Computed properties of K2Zn2AsSb (P4mm)

This crystal was modelled from K2Cd2AsSb (P4mm) by replacing Cd by Zn.

Method
VASP relaxed the cell in r2SCAN, with PBE PAW potentials (K_sv, Zn, As, Sb), a 450 eV cutoff, Gaussian smearing of 0.1 eV. That geometry also served for the hybrid HSE06 (VASP). A copy was also relaxed with PBEsol (VASP) and the machine-learned potential PET-OMAD-S.

Computing times, on virtual CPUs of a shared Intel Xeon server
Method | k-points | One run
r2SCAN (VASP) | 8×8×5 | not given
r2SCAN (GPAW) | 8×8×5 | 5.7 min on 8 CPUs
PBEsol (VASP) | 8×8×5 | not given
v2-sregTM (VASP) | 8×8×5 | not given
SCAN (VASP) | 8×8×5 | not given
HSE06 (VASP) | 5×5×3 | not given
PET-OMAD-S | n/a | under 1 s on 1 CPU
One run is the wall time to compute the 6-atom cell from scratch, at fixed geometry with those k-points, plus any analysis of its bands, orbitals and charges, which differs between methods.

Spin-orbit coupling is left out of the properties listed below, though the crystal holds Sb.

Structure
Tetragonal, P4mm (No. 99), with a = 4.468 Å, c = 7.962 Å
K 1a (0, 0, 0.995), 1b (1/2, 1/2, 0.308)
As 1b (1/2, 1/2, 0.849)
Zn 2c (0, 1/2, 0.670)
Sb 1a (0, 0, 0.469)

Properties
Band gap (eV): r2SCAN gives 0.00, HSE06 gives 0.15, PBEsol gives 0.00
Formation energy (eV/atom): r2SCAN gives −0.497, PBEsol gives −0.368, PET-OMAD-S gives −0.378
Volume per atom (Å³): r2SCAN gives 26.49, PBEsol gives 25.88, PET-OMAD-S gives 25.73
Bulk modulus (GPa): PBEsol gives 27, PET-OMAD-S gives 26
Shear modulus (GPa): PBEsol gives 16, PET-OMAD-S gives 16
Debye temperature from elasticity (K): PBEsol gives 215, PET-OMAD-S gives 215
Highest TO phonon at Γ (cm⁻¹): PBEsol gives 196, PET-OMAD-S gives 193

It has no band gap in r2SCAN. The hybrid B3PW91 in the program VASP has no result, as it ends with partly filled bands, in which exact exchange at long range can trap a run.

Stability
At 0 K, PBEsol finds no imaginary vibration at the zone centre.